Relaxed structures: TaMoS4

Shear strain was applied to TaMoS4 between [1-100] and [11-20]. The strain is the decrease of the right angle between them, in hundredths of a radian. Only the atoms relaxed in the strained cells.

TaMoS4 (P-6m2), +0.75% shear strain between [1-100] and [11-20], relaxed in PBE+D3(BJ) (VASP):
{"group": "Pm", "cell": {"a": 3.215, "b": 12.004, "c": 3.226, "beta": 119.68}, "sites": [["Mo", "1a", 0.6667, 0, 0.3335], ["S", "2c", 0.3333, 0.1281, 0.6675], ["S", "2c", 0.6667, 0.3674, 0.3324], ["Ta", "1b", 0.3333, 0.5, 0.6667]]}

TaMoS4 (P-6m2), +1.5% shear strain between [1-100] and [11-20], relaxed in PBE+D3(BJ) (VASP):
{"group": "Pm", "cell": {"a": 3.205, "b": 12.004, "c": 3.226, "beta": 119.35}, "sites": [["Mo", "1a", 0.6667, 0, 0.3336], ["S", "2c", 0.3333, 0.1281, 0.6684], ["S", "2c", 0.6667, 0.3674, 0.3314], ["Ta", "1b", 0.3333, 0.5, 0.6666]]}

TaMoS4 (P-6m2), +2.25% shear strain between [1-100] and [11-20], relaxed in PBE+D3(BJ) (VASP):
{"group": "Pm", "cell": {"a": 3.195, "b": 12.004, "c": 3.226, "beta": 119.03}, "sites": [["Mo", "1a", 0.6667, 0, 0.3339], ["S", "2c", 0.3333, 0.1281, 0.6694], ["S", "2c", 0.6667, 0.3674, 0.3304], ["Ta", "1b", 0.3333, 0.5, 0.6665]]}
